Orthorhombic InAlO3 from first principles

InAlO3 was built from YAlO3 (Imma; itself made from LaAlO3 by substitution) by replacing Y by In.

The geometry is from PBE (VASP, 520 eV cutoff) under symmetry constraints. Single-point runs followed with the hybrid PBE0@PBE (GPAW) and r2SCAN (VASP). Values from the machine-learned potential SevenNet-l3i5+D3(BJ) follow a separate relaxation.

Computing times, on virtual CPUs of a shared server
Method | k-points | One run
PBE (VASP) | 7×7×7 | not given
r2SCAN (VASP) | 7×7×7 | not given
PBE0@PBE (GPAW) | 4×4×4 | 5.4 min on 4 CPUs
SevenNet-l3i5+D3(BJ) | n/a | 1 s on 1 CPU
One run is the wall time to compute the 10-atom cell from scratch, at fixed geometry with those k-points, plus any analysis of its bands, orbitals and charges, which differs between methods.

The crystal is orthorhombic (Imma). Its primitive cell in POSCAR format:
InAlO3
1.0
-2.6543 3.8001 2.5546
2.6543 -3.8001 2.5546
2.6543 3.8001 -2.5546
O Al In
6 2 2
Direct
0.8156 0.5 0.8156
0.8156 0 0.3156
0.1844 0.5 0.1844
0.1844 0 0.6844
0.3742 0.6242 0.75
0.6258 0.3758 0.25
0.5 0.5 0
0 0.5 0.5
0.7792 0.0292 0.75
0.2208 0.9708 0.25

Al has 6 O at 1.91 to 2.00 Å; In has 5 O at 2.07 to 2.24 Å.

At 0 K, SevenNet-l3i5+D3(BJ) finds it unstable, with imaginary vibration in a supercell of 80 atoms (down to 122i cm⁻¹).

Property | Method and value
Band gap (eV) | PBE gives 1.69, PBE0@PBE gives 3.88, r2SCAN gives 2.26
Formation energy (eV/atom) | PBE gives −2.204, SevenNet-l3i5+D3(BJ) gives −2.297
Volume per atom (Å³) | PBE gives 10.31, SevenNet-l3i5+D3(BJ) gives 10.07
Bulk modulus (GPa) | SevenNet-l3i5+D3(BJ) gives 182
Harmonic-mean electron mass (m_e) | PBE gives 0.262

In PBE the gap is indirect; the valence edge is mainly O p; the conduction edge is mainly In s, O s and O p.